Relaxed structures: VPt2

Films of VPt2 with (001) faces were cut to different thicknesses. Each has the bulk's composition, and bare surfaces. The in-plane lattice was held at the bulk's, and all atoms relaxed.

VPt2 (Immm), relaxed in PBE (VASP):
{"group": "Immm", "cell": {"a": 2.743, "b": 3.819, "c": 8.416}, "sites": [["Pt", "4i", 0, 0, 0.3396], ["V", "2a", 0, 0, 0]]}

The (001) surface of VPt2 (Immm), 4.2 Å film, relaxed in PBE (VASP):
3
Lattice="3.8191 0 0 0 2.7426 0 0 0 15.6997" pbc="T T F"
Pt 0 0 6.453
V 1.91 1.371 7.85
Pt 0 0 9.247

The (001) surface of VPt2 (Immm), 8.4 Å film, relaxed in PBE (VASP):
6
Lattice="3.8191 0 0 0 2.7426 0 0 0 19.9078" pbc="T T F"
Pt 0 0 6.531
V 1.91 1.371 7.912
Pt 0 0 9.217
Pt 1.91 1.371 10.691
V 0 0 11.996
Pt 1.91 1.371 13.377

The (001) surface of VPt2 (Immm), 12.6 Å film, relaxed in PBE (VASP):
9
Lattice="3.8191 0 0 0 2.7426 0 0 0 24.116" pbc="T T F"
Pt 0 0 6.521
V 1.91 1.371 7.89
Pt 0 0 9.224
Pt 1.91 1.371 10.714
V 0 0 12.058
Pt 1.91 1.371 13.402
Pt 0 0 14.892
V 1.91 1.371 16.226
Pt 0 0 17.595

The (001) surface of VPt2 (Immm), 16.8 Å film, relaxed in PBE (VASP):
12
Lattice="3.8191 0 0 0 2.7426 0 0 0 28.3241" pbc="T T F"
Pt 0 0 6.521
V 1.91 1.371 7.889
Pt 0 0 9.223
Pt 1.91 1.371 10.711
V 0 0 12.045
Pt 1.91 1.371 13.404
Pt 0 0 14.92
V 1.91 1.371 16.279
Pt 0 0 17.613
Pt 1.91 1.371 19.101
V 0 0 20.435
Pt 1.91 1.371 21.803
